Relaxed structures: HfC

In HfC, one Hf atom in 16 was replaced by Mn or Zr. All runs used one cell of 32 atoms, in which the atoms and the lattice relaxed.

Mn substituting for Hf in HfC (Fm-3m), 1 in 16, spin-polarized, relaxed in PBE (GPAW):
{"group": "Im-3m", "cell": {"a": 9.271}, "sites": [["C", "8c", 0.25, 0.25, 0.25], ["C", "12d", 0, 0.25, 0.5], ["C", "12e", 0, 0, 0.2449], ["Hf", "6b", 0, 0, 0.5], ["Hf", "24h", 0, 0.2487, 0.2487], ["Mn", "2a", 0, 0, 0]]}

Zr substituting for Hf in HfC (Fm-3m), 1 in 16, relaxed in PBE (GPAW):
{"group": "Im-3m", "cell": {"a": 9.323}, "sites": [["C", "8c", 0.25, 0.25, 0.25], ["C", "12d", 0, 0.25, 0.5], ["C", "12e", 0, 0, 0.2508], ["Hf", "6b", 0, 0, 0.5], ["Hf", "24h", 0, 0.2501, 0.2501], ["Zr", "2a", 0, 0, 0]]}
